Orthorhombic Tl2MnAlO4 from first principles

The starting structure is that of Li2CrFeO4 (Imma), with Cr replaced by Mn, Fe replaced by Al, and Li replaced by Tl.

Method
VASP relaxed the atoms and the lattice in PBE+U, with PBE PAW potentials (O, Al, Mn_pv, Tl_d), a 520 eV cutoff, Gaussian smearing of 0.05 eV, U = 3.9 eV on Mn d and 5×5×5 k-points along the computed cell's own vectors. r2SCAN was run once at that geometry, with no U, from the same starting spins. The spins are collinear and spin–orbit coupling is left out, so no moment has an orbital part. An atom's moment is the part within a sphere round it, so the atoms' moments needn't add up to the cell's. In a test, such moments on V to Ni lay typically 0.2 to 0.4 μB from measured ordered moments. In a test, a search of spin orders like the one below ended with antiparallel spins for three in four known antiferromagnets, and with parallel ones for seven in eight ferromagnets.

Computing times, on virtual CPUs of a shared Intel Xeon server
Method | k-points | Work | Runs | Total CPU time
PBE+U (VASP) | 5×5×5 | 1 cell of 16 atoms, relaxed | 6 | 90 min
r2SCAN (VASP) | 5×5×5 | 1 cell of 16 atoms, fixed geometry | 1 | 33 min
A total includes any relaxation, mostly from another method's geometry, and further runs for band edges, spin states, other properties or references, whose cells and meshes can differ.

A machine-learned potential finds that the relaxed structure, once disturbed, distorts and gains about 127 meV per atom or more. In a metal, r2SCAN tends to overstate moments. The PBE+U formation energy is against the pure elements, each relaxed by the same method but with no U on Mn. It includes the fitted corrections of Wang et al. (2021) that the Materials Project uses: −0.687 eV for each O and −1.668 eV for each Mn. In a test on known compounds, such values lay typically 0.05 eV per atom from measured enthalpies, and over 0.18 in one case of ten. It doesn't show whether the crystal is stable against other compounds.

Structure
The crystal is orthorhombic (Imma). Its 16-atom cell in JSON:
{"lattice_angstrom": [[-3.1659, 3.5861, 4.7211], [3.1659, -3.5861, 4.7211], [3.1659, 3.5861, -4.7211]], "species": ["O", "O", "O", "O", "O", "O", "O", "O", "Al", "Al", "Mn", "Mn", "Tl", "Tl", "Tl", "Tl"], "fractional": [[0.7936, 0.2698, 0.9762], [0.7936, 0.8174, 0.5238], [0.1871, 0.7589, 0.4282], [0.8307, 0.7589, 0.0718], [0.1693, 0.2411, 0.9282], [0.8129, 0.2411, 0.5718], [0.2064, 0.1826, 0.4762], [0.2064, 0.7302, 0.0238], [0.0, 0.0, 0.5], [0.0, 0.5, 0.0], [0.0, 0.0, 0.0], [0.5, 0.0, 0.5], [0.5, 0.0, 0.0], [0.5, 0.5, 0.5], [0.5, 0.5, 0.0], [0.0, 0.5, 0.5]]}

Spin moments in μB, in the same order of atoms:
PBE+U: 0.00 0.00 0.02 −0.02 −0.02 0.02 0.00 0.00 0.00 0.00 4.58 −4.58 0.00 0.00 −0.07 0.07
r2SCAN: 0.00 0.00 0.02 −0.02 −0.02 0.02 0.00 0.00 0.00 0.00 4.46 −4.46 0.00 0.00 −0.08 0.08

Results
Net spin moment of the 16-atom cell: PBE+U gives 0.00 μB, r2SCAN gives 0.00 μB
Formation energy: PBE+U gives −1.685 eV/atom
Volume: PBE+U gives 13.40 Å³ per atom

In PBE+U the state given has antiparallel spins that cancel, and no gap or one of under 0.1 eV. Its spins started with sizes of 5 μB on Mn. The crystal was first relaxed from a start with parallel spins, and one other pattern of signs was then tried at that geometry. That lay 7 meV per atom of Mn below the first state, so it was relaxed in its turn and is the one given. The first had parallel spins, with a net moment of 9.32 μB for this cell. So small a difference leaves the true order open. The relaxation kept the symmetry of the atoms and their starting spins. Any distortions of under 0.02 Å were then averaged out.